Relaxed structures: BaRhGe3

Films of BaRhGe3 with (100) faces were cut to different thicknesses. Each has the bulk's composition, and bare surfaces. The in-plane lattice was held at the bulk's, and all atoms relaxed.

BaRhGe3 (I4mm), relaxed in r2SCAN:
{"group": "I4mm", "cell": {"a": 4.54, "c": 10.3}, "sites": [["Ba", "2a", 0, 0, 0.0001], ["Ge", "2a", 0, 0, 0.4066], ["Ge", "4b", 0, 0.5, 0.2522], ["Rh", "2a", 0, 0, 0.6503]]}

BaRhGe3 (I4mm), relaxed in PBEsol:
{"group": "I4mm", "cell": {"a": 4.494, "c": 10.217}, "sites": [["Ba", "2a", 0, 0, 0.9994], ["Ge", "2a", 0, 0, 0.4079], ["Ge", "4b", 0, 0.5, 0.2522], ["Rh", "2a", 0, 0, 0.6497]]}

BaRhGe3 (I4mm), relaxed in r2SCAN+D3(BJ)-ATM:
{"group": "I4mm", "cell": {"a": 4.52, "c": 10.264}, "sites": [["Ba", "2a", 0, 0, 0.0002], ["Ge", "2a", 0, 0, 0.4063], ["Ge", "4b", 0, 0.5, 0.2525], ["Rh", "2a", 0, 0, 0.65]]}

The (100) surface of BaRhGe3 (I4mm), 4.5 Å film, relaxed in r2SCAN:
10
Lattice="4.54 0 0 0 10.2994 0 0 0 15.2513" pbc="T T F"
Ba 2.27 5.072 6.121
Ge 0 2.411 6.353
Ge 0 7.875 6.389
Rh 2.27 8.787 6.805
Ge 2.27 0.97 6.906
Ge 0 6.12 8.345
Rh 0 3.637 8.446
Ge 2.27 2.725 8.862
Ge 2.27 7.561 8.898
Ba 0 10.222 9.13

The (100) surface of BaRhGe3 (I4mm), 4.5 Å film, relaxed in PBEsol:
10
Lattice="4.4942 0 0 0 10.217 0 0 0 15.2513" pbc="T T F"
Ba 2.247 5.034 6.189
Ge 0 2.405 6.363
Ge 0 7.804 6.415
Rh 2.247 8.716 6.779
Ge 2.247 0.956 6.868
Ge 0 6.065 8.383
Rh 0 3.607 8.473
Ge 2.247 2.695 8.836
Ge 2.247 7.513 8.888
Ba 0 10.143 9.063

The (100) surface of BaRhGe3 (I4mm), 4.5 Å film, relaxed in r2SCAN+D3(BJ)-ATM:
10
Lattice="4.5203 0 0 0 10.2635 0 0 0 15.2513" pbc="T T F"
Ba 2.26 5.051 6.111
Ge 0 2.4 6.347
Ge 0 7.848 6.372
Rh 2.26 8.757 6.809
Ge 2.26 0.972 6.908
Ge 0 6.104 8.343
Rh 0 3.625 8.442
Ge 2.26 2.716 8.879
Ge 2.26 7.532 8.905
Ba 0 10.182 9.14

The (100) surface of BaRhGe3 (I4mm), 6.8 Å film, relaxed in r2SCAN:
15
Lattice="4.54 0 0 0 10.2994 0 0 0 17.5025" pbc="T T F"
Ba 2.27 5.099 6.364
Ge 0 2.54 6.505
Ge 0 7.779 6.546
Ge 2.27 1.022 6.585
Rh 2.27 8.771 6.646
Ge 2.27 2.501 8.751
Rh 0 3.595 8.751
Ge 0 6.094 8.751
Ge 2.27 7.601 8.751
Ba 0 10.283 8.751
Ge 2.27 1.022 10.918
Rh 2.27 8.771 10.857
Ge 0 2.54 10.997
Ge 0 7.779 10.957
Ba 2.27 5.099 11.138

The (100) surface of BaRhGe3 (I4mm), 6.8 Å film, relaxed in PBEsol:
15
Lattice="4.4942 0 0 0 10.217 0 0 0 17.5025" pbc="T T F"
Ba 2.247 5.061 6.411
Ge 0 2.519 6.521
Ge 2.247 0.996 6.589
Ge 0 7.721 6.566
Rh 2.247 8.708 6.648
Ge 2.247 2.48 8.751
Rh 0 3.577 8.751
Ge 0 6.038 8.751
Ge 2.247 7.542 8.751
Ba 0 10.205 8.751
Ge 2.247 0.996 10.913
Ge 0 7.721 10.937
Rh 2.247 8.708 10.855
Ge 0 2.519 10.981
Ba 2.247 5.061 11.091

The (100) surface of BaRhGe3 (I4mm), 6.8 Å film, relaxed in r2SCAN+D3(BJ)-ATM:
15
Lattice="4.5203 0 0 0 10.2635 0 0 0 17.5025" pbc="T T F"
Ba 2.26 5.079 6.361
Ge 0 2.533 6.502
Ge 0 7.748 6.542
Ge 2.26 1.022 6.585
Rh 2.26 8.744 6.646
Ge 2.26 2.492 8.751
Rh 0 3.583 8.751
Ge 0 6.071 8.751
Ge 2.26 7.573 8.751
Ba 0 10.245 8.751
Ge 2.26 1.022 10.917
Rh 2.26 8.744 10.856
Ge 0 2.533 11.001
Ge 0 7.748 10.96
Ba 2.26 5.079 11.141

The (100) surface of BaRhGe3 (I4mm), 9.0 Å film, relaxed in r2SCAN:
20
Lattice="4.54 0 0 0 10.2994 0 0 0 19.7538" pbc="T T F"
Ba 2.27 5.143 6.355
Ge 0 2.448 6.526
Ge 0 7.807 6.505
Ge 2.27 0.975 6.62
Rh 2.27 8.796 6.678
Ge 2.27 2.551 8.744
Rh 0 3.619 8.698
Ge 0 6.125 8.667
Ge 2.27 7.645 8.8
Ba 0 10.271 8.824
Ba 2.27 5.121 10.93
Ge 0 2.495 10.954
Ge 0 7.701 11.01
Ge 2.27 0.975 11.087
Rh 2.27 8.768 11.056
Rh 0 3.646 13.076
Ge 0 6.125 13.134
Ge 2.27 2.657 13.249
Ge 2.27 7.598 13.227
Ba 0 10.293 13.399

The (100) surface of BaRhGe3 (I4mm), 9.0 Å film, relaxed in PBEsol:
20
Lattice="4.4942 0 0 0 10.217 0 0 0 19.7538" pbc="T T F"
Ba 2.247 5.107 6.432
Ge 0 7.746 6.54
Ge 2.247 0.956 6.623
Ge 0 2.43 6.558
Rh 2.247 8.725 6.682
Rh 0 3.598 8.716
Ge 0 6.067 8.703
Ge 2.247 2.526 8.762
Ge 2.247 7.588 8.81
Ba 0 10.195 8.821
Ge 0 2.479 10.944
Ba 2.247 5.087 10.932
Ge 0 7.634 10.991
Rh 2.247 8.706 11.038
Ge 2.247 0.959 11.051
Rh 0 3.616 13.072
Ge 0 6.064 13.13
Ge 2.247 2.637 13.214
Ge 2.247 7.539 13.196
Ba 0 10.216 13.322

The (100) surface of BaRhGe3 (I4mm), 9.0 Å film, relaxed in r2SCAN+D3(BJ)-ATM:
20
Lattice="4.5203 0 0 0 10.2635 0 0 0 19.7538" pbc="T T F"
Ba 2.26 5.118 6.359
Ge 0 2.445 6.526
Ge 0 7.775 6.508
Ge 2.26 0.979 6.628
Rh 2.26 8.768 6.678
Rh 0 3.607 8.705
Ge 0 6.103 8.669
Ge 2.26 2.54 8.754
Ge 2.26 7.616 8.799
Ba 0 10.236 8.825
Ba 2.26 5.105 10.929
Ge 0 2.484 10.955
Ge 0 7.672 11
Rh 2.26 8.739 11.049
Ge 2.26 0.971 11.085
Rh 0 3.636 13.076
Ge 0 6.111 13.126
Ge 2.26 2.643 13.245
Ge 2.26 7.576 13.227
Ba 0 10.25 13.395

The (100) surface of BaRhGe3 (I4mm), 11.3 Å film, relaxed in r2SCAN:
25
Lattice="4.54 0 0 0 10.2994 0 0 0 22.005" pbc="T T F"
Ba 2.27 5.11 6.338
Ge 0 2.495 6.52
Ge 0 7.804 6.496
Ge 2.27 1.003 6.607
Rh 2.27 8.804 6.597
Rh 0 3.608 8.725
Ge 0 6.119 8.662
Ge 2.27 7.682 8.738
Ge 2.27 2.537 8.767
Ba 0 10.276 8.801
Ge 2.27 0.931 11.003
Ge 0 2.542 11.003
Ba 2.27 5.15 11.003
Ge 0 7.669 11.003
Rh 2.27 8.704 11.003
Ge 2.27 2.537 13.238
Ba 0 10.276 13.204
Rh 0 3.608 13.28
Ge 0 6.119 13.343
Ge 2.27 7.682 13.267
Ge 2.27 1.003 15.398
Rh 2.27 8.804 15.408
Ge 0 2.495 15.485
Ge 0 7.804 15.509
Ba 2.27 5.11 15.667

The (100) surface of BaRhGe3 (I4mm), 11.3 Å film, relaxed in PBEsol:
25
Lattice="4.4942 0 0 0 10.217 0 0 0 22.005" pbc="T T F"
Ba 2.247 5.072 6.418
Ge 0 7.745 6.541
Ge 2.247 0.981 6.628
Ge 0 2.474 6.559
Rh 2.247 8.732 6.623
Ge 0 6.063 8.7
Ge 2.247 2.517 8.79
Rh 0 3.589 8.75
Ge 2.247 7.618 8.763
Ba 0 10.203 8.819
Ge 2.247 0.912 11.003
Ge 0 2.523 11.003
Ba 2.247 5.112 11.003
Ge 0 7.609 11.003
Rh 2.247 8.647 11.003
Ge 2.247 2.517 13.215
Ge 2.247 7.618 13.242
Ba 0 10.203 13.187
Rh 0 3.589 13.255
Ge 0 6.063 13.305
Ge 2.247 0.981 15.377
Ge 0 2.474 15.446
Rh 2.247 8.732 15.382
Ge 0 7.745 15.464
Ba 2.247 5.072 15.587

The (100) surface of BaRhGe3 (I4mm), 11.3 Å film, relaxed in r2SCAN+D3(BJ)-ATM:
25
Lattice="4.5203 0 0 0 10.2635 0 0 0 22.005" pbc="T T F"
Ba 2.26 5.089 6.346
Ge 0 2.489 6.525
Ge 0 7.774 6.504
Ge 2.26 1.005 6.618
Rh 2.26 8.775 6.604
Rh 0 3.598 8.733
Ge 0 6.099 8.672
Ge 2.26 7.653 8.744
Ge 2.26 2.527 8.778
Ba 0 10.24 8.808
Ge 2.26 0.927 11.003
Ge 0 2.53 11.003
Ba 2.26 5.131 11.003
Ge 0 7.638 11.003
Rh 2.26 8.676 11.003
Ge 2.26 2.527 13.227
Ba 0 10.24 13.198
Rh 0 3.598 13.272
Ge 0 6.099 13.333
Ge 2.26 7.653 13.261
Ge 2.26 1.005 15.387
Rh 2.26 8.775 15.401
Ge 0 2.489 15.48
Ge 0 7.774 15.501
Ba 2.26 5.089 15.659
